Relaxed structures: GaAlO3

In GaAlO3, every Al atom was replaced by Sc or In. Each began in the structure of GaAlO3, and the atoms and the lattice relaxed within its symmetry.

GaScO3 (R3c), relaxed in PBE (Quantum ESPRESSO):
{"group": "R3c", "cell": {"a": 5.218, "c": 13.935}, "sites": [["Ga", "6a", 0, 0, 0.1442], ["O", "18b", 0.0215, 0.3114, 0.7493], ["Sc", "6a", 0, 0, 0.3577]]}

GaScO3 (R3c), held on the lattice of GaAlO3, relaxed in PBE (Quantum ESPRESSO):
{"group": "R3c", "cell": {"a": 4.931, "c": 13.324}, "sites": [["Ga", "6a", 0, 0, 0.1472], ["O", "18b", 0.0204, 0.3825, 0.4137], ["Sc", "6a", 0, 0, 0.3617]]}
